Orthorhombic CsHClF from first principles

CsHClF was built from CsHF2 (I4/mcm) by replacing 50% of the F by Cl in an ordered pattern.

Method
The geometry is from PBEsol (our DFT code, 420 eV cutoff) under symmetry constraints. Single-point runs followed with the hybrid PBE0 (VASP).

Computing times, on virtual CPUs of a shared Intel Xeon (Granite Rapids) server
Method | k-points | One run
PBEsol (our DFT code) | 5×5×5 | 49 s on 1 CPU
PBE0 (VASP) | 3×3×3 | not given
One run is the wall time to compute the 8-atom cell from scratch, at fixed geometry with those k-points, plus any analysis of its bands, orbitals and charges, which differs between methods.

Structure
data_CsHClF
_symmetry_space_group_name_H-M 'Ima2'
_symmetry_Int_Tables_number 46
_cell_length_a 8.368
_cell_length_b 6.858
_cell_length_c 6.774
_cell_angle_alpha 90
_cell_angle_beta 90
_cell_angle_gamma 90
loop_
_atom_site_label
_atom_site_fract_x
_atom_site_fract_y
_atom_site_fract_z
H1 0.25 0.4452 0.2868
Cl1 0.25 0.6231 0.0995
F1 0.25 0.3415 0.3943
Cs1 0 0 0.2195

Cs has 4 Cl at 3.42 and 4 F at 3.23 to 3.36 Å.

Properties
Property | Method and value
Band gap (eV) | PBEsol gives 5.15, PBE0 gives 7.35
Formation energy (eV/atom) | PBEsol gives −1.866
Volume per atom (Å³) | PBEsol gives 24.30
Mean static permittivity | PBEsol gives 6.9
Bulk modulus (GPa) | PBEsol gives 12
Harmonic-mean electron mass (m_e) | PBEsol gives 0.450
Mean electronic permittivity | PBEsol gives 2.36
Shear modulus (GPa) | PBEsol gives 5
Debye temperature from elasticity (K) | PBEsol gives 142

In PBEsol the gap is direct; the valence edge is mainly Cl p; the conduction edge is mainly Cs s. Local-orbital LDA in the program SIESTA has no result, as its relaxation didn't settle in 14 steps. r2SCAN+D3(BJ) in our DFT code has no result, as its relaxation didn't settle in 14 steps.

Stability
At 0 K, PBEsol finds no imaginary vibration at the zone centre.